Tetragonal Y2PtNi from first principles

Y2PtNi was modelled from Y2RuNi (P4/mmm) by replacing Ru by Pt.

Our DFT code relaxed the cell in r2SCAN, with our DFT code's soft PAW datasets, plane waves to 500 eV, Gaussian smearing of 0.1 eV. A copy was also relaxed with the hybrid HSE06 (our DFT code).

Computing times, on virtual CPUs of a shared Intel Xeon server
Method | k-points | One run
r2SCAN (our DFT code) | 11×11×6 | 62 s on 1 CPU
MS-B86bl (VASP) | 11×11×6 | not given
r2SCAN+rVV10 (our DFT code) | 11×11×6 | 35 s on 1 CPU
HSE06 (our DFT code) | 9×9×5 | 43 s on 4 CPUs
HSE12 (our DFT code) | 9×9×5 | 51 s on 4 CPUs
PBEsol+DMFT (w2dynamics) | 14×14×8 | not given
One run is the wall time to compute the 4-atom cell from scratch, at fixed geometry with those k-points, plus any analysis of its bands, orbitals and charges, which differs between methods. DMFT's k-points and times are for primitive cells, which can have fewer atoms, and one run covers its bands and all the iterations of its loop.

The properties listed below are for a state with no moment on Ni. The plasma energy is the unscreened one, from the bands' slopes on the Fermi surface, which was sampled on a fine grid of its own, and not on the k-mesh. It is not the plasmon's energy, which is shifted by transitions between bands. Among metals that have been measured, Drude fits to optical data mostly come within 10% of such values for simple and noble metals. They are up to about 40% lower for transition metals and their compounds, and lower still for strongly correlated ones. The mean over directions is a root mean square. Spin-orbit coupling can matter with Pt: in tests on metals with 5d elements, it lowered the plasma energy by 5% typically and 17% at most. The resistivity is only the part that phonons cause in a perfect, ordered crystal, by the Boltzmann equation with harmonic phonons and no thermal expansion. In tests, half of 74 compounds measured 1.1 to 2 times r2SCAN's value, or 1.2 to 2.1 times PBEsol's, in part from their defects. A quarter measured more, carbides often several times as much, and a few about a third less than was computed. Spin-orbit coupling is left out, and can matter with Pt: in tests with Ta, W, Re, Ir and Pt, leaving it out put the resistivity 4 to 36% low. The mean over directions is the inverse of the mean conductivity, and is near a polycrystal's value. HSE06 tends to make a metal's bands too wide and its moments too large, so a GGA is often nearer to measurement.

data_Y2PtNi
_symmetry_space_group_name_H-M 'P4/mmm'
_symmetry_Int_Tables_number 123
_cell_length_a 3.424
_cell_length_b 3.424
_cell_length_c 6.886
_cell_angle_alpha 90
_cell_angle_beta 90
_cell_angle_gamma 90
loop_
_atom_site_label
_atom_site_fract_x
_atom_site_fract_y
_atom_site_fract_z
Ni1 0.5 0.5 0
Y1 0 0 0.2453
Pt1 0.5 0.5 0.5

At 0 K, r2SCAN finds no imaginary vibration in a supercell of 128 atoms.

Property | r2SCAN | HSE06
Formation energy (eV/atom) | −0.811 | −0.853
Volume per atom (Å³) | 20.18 | 20.28
Resistivity from phonons at 300 K (mean over directions), in μΩ cm | 10.9 | n/a
Drude plasma energy (mean over directions), in eV | 6.32 | n/a

It has no band gap in r2SCAN, and the states at the Fermi level are mainly Y d and Ni d. It has none in HSE06 or HSE12 either. Dynamical mean-field theory (PBEsol+DMFT in w2dynamics; U = 8.5 eV and J = 0.93 eV on Ni d) describes the paramagnet at 600 K. Such results depend on U and J. The paramagnet is a Fermi liquid. It has a mass enhancement of 1.1 and no large unscreened d moment.